Orthorhombic YCoGa from first principles

The starting structure is Materials Project mp-1102926.

Method
VASP relaxed the atoms and the lattice in PBE, with PBE PAW potentials (Co, Ga_d, Y_sv), a 520 eV cutoff, Gaussian smearing of 0.1 eV and 4×6×4 k-points along the computed cell's own vectors. The spins are collinear and spin–orbit coupling is left out, so no moment has an orbital part. An atom's moment is the part within a sphere round it, so the atoms' moments needn't add up to the cell's.

Computing times, on virtual CPUs of a shared server
Method | k-points | Work | Runs | Total CPU time
PBE (VASP) | 4×6×4 | 1 cell of 12 atoms, relaxed | 5 | 6.1 h
A total includes any relaxation, mostly from another method's geometry, and further runs for band edges, spin states, other properties or references, whose cells and meshes can differ.

The PBE formation energy is against the pure elements, each relaxed by the same method, and has no fitted corrections. In a test on known compounds, such values lay typically 0.05 eV per atom from measured enthalpies, and over 0.18 in one case of ten. It doesn't show whether the crystal is stable against other compounds.

Structure
The crystal is orthorhombic (Pnma). Its 12-atom cell in extended XYZ format, in Å:
12
Lattice="7.0575 0 0 0 4.4088 0 0 0 6.8827" pbc="T T T"
Co 5.978 1.102 3.88
Co 2.449 1.102 6.444
Co 1.079 3.307 3.003
Co 4.608 3.307 0.439
Ga 1.379 1.102 4.177
Ga 4.908 1.102 6.148
Ga 5.679 3.307 2.706
Ga 2.15 3.307 0.735
Y 0.159 1.102 1.35
Y 3.688 1.102 2.091
Y 6.898 3.307 5.533
Y 3.369 3.307 4.792

Spin moments in μB, in the same order of atoms:
PBE: 0.00 0.00 0.00 0.00 0.00 0.00 0.00 0.00 0.00 0.00 0.00 0.00

Results
Net spin moment of the 12-atom cell: PBE gives 0.00 μB
Formation energy: PBE gives −0.496 eV/atom
Volume: PBE gives 17.85 Å³ per atom

In PBE the state given has no atom with a moment of 0.1 μB or more, and no gap or one of under 0.1 eV. Its spins started with sizes of 2.5 μB on Co. The crystal was first relaxed from a start with parallel spins, and two other patterns of signs were then tried at that geometry. Both ended with much the same moments as the first. An order that wasn't tried may lie lower. The relaxation kept the symmetry of the atoms and their starting spins. Any distortions of under 0.02 Å were then averaged out.